Relaxed structures: InTe

A uniaxial stress strained InTe along [111]. Positive strain is tensile. The atoms and the rest of the lattice relaxed, so that the only stress is the imposed one.

InTe (Fm-3m), relaxed in LDA (VASP):
{"group": "Fm-3m", "cell": {"a": 6.107}, "sites": [["In", "4a", 0, 0, 0], ["Te", "4b", 0, 0, 0.5]]}

InTe (Fm-3m), relaxed in r2SCAN-L (VASP):
{"group": "Fm-3m", "cell": {"a": 6.261}, "sites": [["In", "4a", 0, 0, 0], ["Te", "4b", 0, 0, 0.5]]}

InTe (Fm-3m), relaxed in rSCAN (GPAW):
{"group": "Fm-3m", "cell": {"a": 6.229}, "sites": [["In", "4a", 0, 0, 0], ["Te", "4b", 0, 0, 0.5]]}

InTe (Fm-3m), relaxed in AM05 (SIESTA):
{"group": "Fm-3m", "cell": {"a": 6.204}, "sites": [["In", "4a", 0, 0, 0], ["Te", "4b", 0, 0, 0.5]]}

InTe (Fm-3m), -2.4% uniaxial strain along [111], relaxed in r2SCAN (VASP):
{"group": "R-3m", "cell": {"a": 4.444, "c": 10.534}, "sites": [["In", "3a", 0, 0, 0], ["Te", "3b", 0, 0, 0.5]]}

InTe (Fm-3m), -2.4% uniaxial strain along [111], relaxed in PBEsol (GPAW):
{"group": "R-3m", "cell": {"a": 4.38, "c": 10.38}, "sites": [["In", "3a", 0, 0, 0], ["Te", "3b", 0, 0, 0.5]]}

InTe (Fm-3m), -2.4% uniaxial strain along [111], relaxed in r2SCAN-L (VASP):
{"group": "R-3m", "cell": {"a": 4.464, "c": 10.584}, "sites": [["In", "3a", 0, 0, 0], ["Te", "3b", 0, 0, 0.5]]}

InTe (Fm-3m), -2.4% uniaxial strain along [111], relaxed in AM05 (SIESTA):
{"group": "R-3m", "cell": {"a": 4.423, "c": 10.488}, "sites": [["In", "3a", 0, 0, 0], ["Te", "3b", 0, 0, 0.5]]}

InTe (Fm-3m), -1.2% uniaxial strain along [111], relaxed in r2SCAN (VASP):
{"group": "R-3m", "cell": {"a": 4.425, "c": 10.663}, "sites": [["In", "3a", 0, 0, 0], ["Te", "3b", 0, 0, 0.5]]}

InTe (Fm-3m), -1.2% uniaxial strain along [111], relaxed in PBEsol (GPAW):
{"group": "R-3m", "cell": {"a": 4.361, "c": 10.508}, "sites": [["In", "3a", 0, 0, 0], ["Te", "3b", 0, 0, 0.5]]}

InTe (Fm-3m), -1.2% uniaxial strain along [111], relaxed in r2SCAN-L (VASP):
{"group": "R-3m", "cell": {"a": 4.445, "c": 10.714}, "sites": [["In", "3a", 0, 0, 0], ["Te", "3b", 0, 0, 0.5]]}

InTe (Fm-3m), -1.2% uniaxial strain along [111], relaxed in AM05 (SIESTA):
{"group": "R-3m", "cell": {"a": 4.404, "c": 10.617}, "sites": [["In", "3a", 0, 0, 0], ["Te", "3b", 0, 0, 0.5]]}

InTe (Fm-3m), +1.2% uniaxial strain along [111], relaxed in r2SCAN (VASP):
{"group": "R-3m", "cell": {"a": 4.389, "c": 10.922}, "sites": [["In", "3a", 0, 0, 0], ["Te", "3b", 0, 0, 0.5]]}

InTe (Fm-3m), +1.2% uniaxial strain along [111], relaxed in PBEsol (GPAW):
{"group": "R-3m", "cell": {"a": 4.323, "c": 10.763}, "sites": [["In", "3a", 0, 0, 0], ["Te", "3b", 0, 0, 0.5]]}

InTe (Fm-3m), +1.2% uniaxial strain along [111], relaxed in r2SCAN-L (VASP):
{"group": "R-3m", "cell": {"a": 4.407, "c": 10.974}, "sites": [["In", "3a", 0, 0, 0], ["Te", "3b", 0, 0, 0.5]]}

InTe (Fm-3m), +1.2% uniaxial strain along [111], relaxed in AM05 (SIESTA):
{"group": "R-3m", "cell": {"a": 4.367, "c": 10.874}, "sites": [["In", "3a", 0, 0, 0], ["Te", "3b", 0, 0, 0.5]]}

InTe (Fm-3m), +2.4% uniaxial strain along [111], relaxed in r2SCAN (VASP):
{"group": "R-3m", "cell": {"a": 4.371, "c": 11.052}, "sites": [["In", "3a", 0, 0, 0], ["Te", "3b", 0, 0, 0.5]]}

InTe (Fm-3m), +2.4% uniaxial strain along [111], relaxed in PBEsol (GPAW):
{"group": "R-3m", "cell": {"a": 4.305, "c": 10.891}, "sites": [["In", "3a", 0, 0, 0], ["Te", "3b", 0, 0, 0.5]]}

InTe (Fm-3m), +2.4% uniaxial strain along [111], relaxed in LDA (VASP):
{"group": "R-3m", "cell": {"a": 4.281, "c": 10.831}, "sites": [["In", "3a", 0, 0, 0], ["Te", "3b", 0, 0, 0.5]]}

InTe (Fm-3m), +2.4% uniaxial strain along [111], relaxed in r2SCAN-L (VASP):
{"group": "R-3m", "cell": {"a": 4.388, "c": 11.104}, "sites": [["In", "3a", 0, 0, 0], ["Te", "3b", 0, 0, 0.5]]}

InTe (Fm-3m), +2.4% uniaxial strain along [111], relaxed in rSCAN (GPAW):
{"group": "R-3m", "cell": {"a": 4.37, "c": 11.048}, "sites": [["In", "3a", 0, 0, 0], ["Te", "3b", 0, 0, 0.5]]}

InTe (Fm-3m), +2.4% uniaxial strain along [111], relaxed in AM05 (SIESTA):
{"group": "R-3m", "cell": {"a": 4.35, "c": 11.003}, "sites": [["In", "3a", 0, 0, 0], ["Te", "3b", 0, 0, 0.5]]}

InTe (Fm-3m), +2.4% uniaxial strain along [111], other dimensions held, relaxed in r2SCAN (VASP):
{"group": "R-3m", "cell": {"a": 4.406, "c": 11.052}, "sites": [["In", "3a", 0, 0, 0], ["Te", "3b", 0, 0, 0.5]]}

InTe (Fm-3m), +2.4% uniaxial strain along [111], other dimensions held, relaxed in PBEsol (GPAW):
{"group": "R-3m", "cell": {"a": 4.342, "c": 10.891}, "sites": [["In", "3a", 0, 0, 0], ["Te", "3b", 0, 0, 0.5]]}

InTe (Fm-3m), +2.4% uniaxial strain along [111], other dimensions held, relaxed in r2SCAN-L (VASP):
{"group": "R-3m", "cell": {"a": 4.427, "c": 11.104}, "sites": [["In", "3a", 0, 0, 0], ["Te", "3b", 0, 0, 0.5]]}

InTe (Fm-3m), +2.4% uniaxial strain along [111], other dimensions held, relaxed in AM05 (SIESTA):
{"group": "R-3m", "cell": {"a": 4.387, "c": 11.003}, "sites": [["In", "3a", 0, 0, 0], ["Te", "3b", 0, 0, 0.5]]}
